Orthorhombic Tb2Cr4Si5 from first principles

The starting structure is that of Sc2Cr4Si5 (Ibam), with Sc replaced by Tb.

VASP relaxed the atoms and the lattice in PBE, with PBE PAW potentials (Si, Cr_pv, Tb_3), a 520 eV cutoff, Gaussian smearing of 0.1 eV and 5×5×5 k-points along the computed cell's own vectors. The spins are collinear and spin–orbit coupling is left out, so no moment has an orbital part. An atom's moment is the part within a sphere round it, so the atoms' moments needn't add up to the cell's. In a test, such moments on V to Ni lay typically 0.2 to 0.4 μB from measured ordered moments. In a test, a search of spin orders like the one below ended with antiparallel spins for three in four known antiferromagnets, and with parallel ones for seven in eight ferromagnets.

Computing times, on virtual CPUs of a shared Intel Xeon server
Method | k-points | Work | Runs | Total CPU time
PBE (VASP) | 5×5×5 | 1 cell of 22 atoms, relaxed | 6 | 8.1 h
A total includes any relaxation, mostly from another method's geometry, and further runs for band edges, spin states, other properties or references, whose cells and meshes can differ.

The 4f electrons of Tb are frozen in the core, as in Tb³⁺, so no computed moment includes theirs. By Hund's rules the free ion has 9 μB, from spin and orbit together, and a crystal's field can lower that. The PBE formation energy is against the pure elements, each relaxed by the same method, and has no fitted corrections. In a test on known compounds, such values lay typically 0.05 eV per atom from measured enthalpies, and over 0.18 in one case of ten. It doesn't show whether the crystal is stable against other compounds.

The crystal is orthorhombic (Ibam). Its 22-atom cell in extended XYZ format, in Å:
22
Lattice="0 0 5.0673 7.7831 0 0 -3.8915 8.301 2.5336" pbc="T T T"
Si 0 0 1.267
Si -2.223 4.834 5.067
Si 6.115 3.467 2.534
Si 1.669 3.467 5.067
Si 0 0 3.8
Si 3.35 1.05 2.534
Si 0.542 7.252 5.067
Si -0.542 7.252 2.534
Si 4.433 1.05 5.067
Si 2.223 4.834 2.534
Cr 3.892 3.132 3.8
Cr 3.892 3.132 1.267
Cr 0 5.169 3.8
Cr 1.9 7.312 2.534
Cr 1.991 0.989 5.067
Cr 5.792 0.989 2.534
Cr -1.9 7.312 5.067
Cr 0 5.169 6.334
Tb 0.957 2.358 2.534
Tb -0.957 2.358 5.067
Tb 4.849 5.943 2.534
Tb 2.934 5.943 5.067

Spin moments in μB, without the 4f electrons of Tb, in the same order of atoms:
PBE: 0.00 0.01 −0.01 0.01 0.00 0.01 −0.01 0.01 −0.01 −0.01 0.00 0.00 0.00 0.90 −0.90 0.90 −0.90 0.00 0.02 −0.02 0.02 −0.02

Property | Method and value
Net spin moment of the 22-atom cell, without the 4f electrons of Tb | PBE gives 0.00 μB
Formation energy | PBE gives −0.370 eV/atom
Volume | PBE gives 14.88 Å³ per atom

In PBE the state given has antiparallel spins that cancel, and no gap or one of under 0.1 eV. Its spins started with sizes of 3 μB on some of the Cr. The crystal was first relaxed from a start with parallel spins, and two other patterns of signs were then tried at that geometry. The lower lay 3 meV per atom of Cr below the first state, so it was relaxed in its turn and is the one given. The first had parallel spins, with a net moment of 3.01 μB for this cell. So small a difference leaves the true order open. The relaxation kept the symmetry of the atoms and their starting spins. Any distortions of under 0.02 Å were then averaged out.